Relaxed structures: AuAl2

The amount of Mo in AuAl2 was varied, by putting it in place of one Au atom in cells of 48, 24 and 12 atoms. In each cell the atoms and the lattice relaxed.

Mo substituting for Au in AuAl2 (Fm-3m), 6.25% Mo, relaxed in r2SCAN (VASP):
{"group": "Im-3m", "cell": {"a": 12.032}, "sites": [["Al", "16f", 0.1236, 0.1236, 0.1236], ["Al", "48k", 0.125, 0.125, 0.3742], ["Au", "6b", 0, 0, 0.5], ["Au", "24h", 0, 0.2515, 0.2515], ["Mo", "2a", 0, 0, 0]]}

Mo substituting for Au in AuAl2 (Fm-3m), 6.25% Mo, relaxed in PBEsol (VASP):
{"group": "Im-3m", "cell": {"a": 12.021}, "sites": [["Al", "16f", 0.1232, 0.1232, 0.1232], ["Al", "48k", 0.1249, 0.1249, 0.3741], ["Au", "6b", 0, 0, 0.5], ["Au", "24h", 0, 0.2516, 0.2516], ["Mo", "2a", 0, 0, 0]]}

Mo substituting for Au in AuAl2 (Fm-3m), 6.25% Mo, relaxed in rMS-RPBEl (VASP):
{"group": "Im-3m", "cell": {"a": 12.086}, "sites": [["Al", "16f", 0.1232, 0.1232, 0.1232], ["Al", "48k", 0.1249, 0.1249, 0.3741], ["Au", "6b", 0, 0, 0.5], ["Au", "24h", 0, 0.2515, 0.2515], ["Mo", "2a", 0, 0, 0]]}

Mo substituting for Au in AuAl2 (Fm-3m), 12.5% Mo, relaxed in r2SCAN (VASP):
{"group": "Fm-3m", "cell": {"a": 12.048}, "sites": [["Al", "32f", 0.1234, 0.1234, 0.1234], ["Al", "32f", 0.1255, 0.1255, 0.3745], ["Au", "4b", 0, 0, 0.5], ["Au", "24d", 0, 0.25, 0.25], ["Mo", "4a", 0, 0, 0]]}

Mo substituting for Au in AuAl2 (Fm-3m), 12.5% Mo, relaxed in PBEsol (VASP):
{"group": "Fm-3m", "cell": {"a": 12.033}, "sites": [["Al", "32f", 0.1233, 0.1233, 0.1233], ["Al", "32f", 0.1255, 0.1255, 0.3745], ["Au", "4b", 0, 0, 0.5], ["Au", "24d", 0, 0.25, 0.25], ["Mo", "4a", 0, 0, 0]]}

Mo substituting for Au in AuAl2 (Fm-3m), 12.5% Mo, relaxed in rMS-RPBEl (VASP):
{"group": "Fm-3m", "cell": {"a": 12.099}, "sites": [["Al", "32f", 0.1232, 0.1232, 0.1232], ["Al", "32f", 0.1255, 0.1255, 0.3745], ["Au", "4b", 0, 0, 0.5], ["Au", "24d", 0, 0.25, 0.25], ["Mo", "4a", 0, 0, 0]]}

Mo substituting for Au in AuAl2 (Fm-3m), 25% Mo, relaxed in r2SCAN (VASP):
{"group": "Pm-3m", "cell": {"a": 6.041}, "sites": [["Al", "8g", 0.247, 0.247, 0.247], ["Au", "3c", 0, 0.5, 0.5], ["Mo", "1a", 0, 0, 0]]}

Mo substituting for Au in AuAl2 (Fm-3m), 25% Mo, relaxed in PBEsol (VASP):
{"group": "Pm-3m", "cell": {"a": 6.03}, "sites": [["Al", "8g", 0.2468, 0.2468, 0.2468], ["Au", "3c", 0, 0.5, 0.5], ["Mo", "1a", 0, 0, 0]]}

Mo substituting for Au in AuAl2 (Fm-3m), 25% Mo, relaxed in LDA (Quantum ESPRESSO):
{"group": "Pm-3m", "cell": {"a": 5.981}, "sites": [["Al", "8g", 0.2469, 0.2469, 0.2469], ["Au", "3c", 0, 0.5, 0.5], ["Mo", "1a", 0, 0, 0]]}

Mo substituting for Au in AuAl2 (Fm-3m), 25% Mo, relaxed in rMS-RPBEl (VASP):
{"group": "Pm-3m", "cell": {"a": 6.064}, "sites": [["Al", "8g", 0.2468, 0.2468, 0.2468], ["Au", "3c", 0, 0.5, 0.5], ["Mo", "1a", 0, 0, 0]]}
